Relaxed structures: Hf2TiS2Se4

In Hf2TiS2Se4, every Hf atom was replaced by Zr, Mo or Sn. Each began in the structure of Hf2TiS2Se4, and the atoms and the lattice relaxed within its symmetry.

Hf2TiS2Se4 (P-3m1), relaxed in rev-vdW-DF2 (VASP):
{"group": "P-3m1", "cell": {"a": 3.627, "c": 17.937}, "sites": [["Hf", "2c", 0, 0, 0.3259], ["S", "2d", "1/3", "2/3", 0.074], ["Se", "2d", "1/3", "2/3", 0.4169], ["Se", "2d", "1/3", "2/3", 0.7648], ["Ti", "1a", 0, 0, 0]]}

Hf2TiS2Se4 (P-3m1), relaxed in optPBE-vdW (VASP):
{"group": "P-3m1", "cell": {"a": 3.677, "c": 18.525}, "sites": [["Hf", "2c", 0, 0, 0.326], ["S", "2d", "1/3", "2/3", 0.0714], ["Se", "2d", "1/3", "2/3", 0.4139], ["Se", "2d", "1/3", "2/3", 0.7617], ["Ti", "1a", 0, 0, 0]]}

Zr2TiS2Se4 (P-3m1), relaxed in rev-vdW-DF2 (VASP):
{"group": "P-3m1", "cell": {"a": 3.645, "c": 17.879}, "sites": [["S", "2d", "1/3", "2/3", 0.0737], ["Se", "2d", "1/3", "2/3", 0.4184], ["Se", "2d", "1/3", "2/3", 0.7662], ["Ti", "1a", 0, 0, 0], ["Zr", "2c", 0, 0, 0.3259]]}

Zr2TiS2Se4 (P-3m1), relaxed in optPBE-vdW (VASP):
{"group": "P-3m1", "cell": {"a": 3.696, "c": 18.475}, "sites": [["S", "2d", "1/3", "2/3", 0.0711], ["Se", "2d", "1/3", "2/3", 0.4151], ["Se", "2d", "1/3", "2/3", 0.7629], ["Ti", "1a", 0, 0, 0], ["Zr", "2c", 0, 0, 0.326]]}

Mo2TiS2Se4 (P-3m1), unstable to distortion according to a learned potential, relaxed in rev-vdW-DF2 (VASP):
{"group": "P-3m1", "cell": {"a": 3.326, "c": 18.39}, "sites": [["Mo", "2c", 0, 0, 0.326], ["S", "2d", "1/3", "2/3", 0.0792], ["Se", "2d", "1/3", "2/3", 0.4182], ["Se", "2d", "1/3", "2/3", 0.7661], ["Ti", "1a", 0, 0, 0]]}

Mo2TiS2Se4 (P-3m1), unstable to distortion according to a learned potential, relaxed in optPBE-vdW (VASP):
{"group": "P-3m1", "cell": {"a": 3.372, "c": 18.975}, "sites": [["Mo", "2c", 0, 0, 0.3265], ["S", "2d", "1/3", "2/3", 0.0765], ["Se", "2d", "1/3", "2/3", 0.4158], ["Se", "2d", "1/3", "2/3", 0.7626], ["Ti", "1a", 0, 0, 0]]}

Sn2TiS2Se4 (P-3m1), unstable to distortion according to a learned potential, relaxed in rev-vdW-DF2 (VASP):
{"group": "P-3m1", "cell": {"a": 3.719, "c": 17.966}, "sites": [["S", "2d", "1/3", "2/3", 0.0714], ["Se", "2d", "1/3", "2/3", 0.4164], ["Se", "2d", "1/3", "2/3", 0.767], ["Sn", "2c", 0, 0, 0.3245], ["Ti", "1a", 0, 0, 0]]}

Sn2TiS2Se4 (P-3m1), unstable to distortion according to a learned potential, relaxed in optPBE-vdW (VASP):
{"group": "P-3m1", "cell": {"a": 3.76, "c": 18.586}, "sites": [["S", "2d", "1/3", "2/3", 0.069], ["Se", "2d", "1/3", "2/3", 0.4131], ["Se", "2d", "1/3", "2/3", 0.7646], ["Sn", "2c", 0, 0, 0.3242], ["Ti", "1a", 0, 0, 0]]}

Mo2TiS2Se4 (P-3m1), held on the lattice of Hf2TiS2Se4, relaxed in r2SCAN+rVV10 (VASP):
{"group": "P-3m1", "cell": {"a": 3.649, "c": 18.082}, "sites": [["Mo", "2c", 0, 0, 0.3306], ["S", "2d", "1/3", "2/3", 0.0729], ["Se", "2d", "1/3", "2/3", 0.415], ["Se", "2d", "1/3", "2/3", 0.7536], ["Ti", "1a", 0, 0, 0]]}

Mo2TiS2Se4 (P-3m1), held on the lattice of Hf2TiS2Se4, relaxed in rev-vdW-DF2 (VASP):
{"group": "P-3m1", "cell": {"a": 3.627, "c": 17.938}, "sites": [["Mo", "2c", 0, 0, 0.33], ["S", "2d", "1/3", "2/3", 0.0747], ["Se", "2d", "1/3", "2/3", 0.4165], ["Se", "2d", "1/3", "2/3", 0.7564], ["Ti", "1a", 0, 0, 0]]}

Mo2TiS2Se4 (P-3m1), held on the lattice of Hf2TiS2Se4, relaxed in optPBE-vdW (VASP):
{"group": "P-3m1", "cell": {"a": 3.677, "c": 18.527}, "sites": [["Mo", "2c", 0, 0, 0.3295], ["S", "2d", "1/3", "2/3", 0.0719], ["Se", "2d", "1/3", "2/3", 0.4131], ["Se", "2d", "1/3", "2/3", 0.7539], ["Ti", "1a", 0, 0, 0]]}
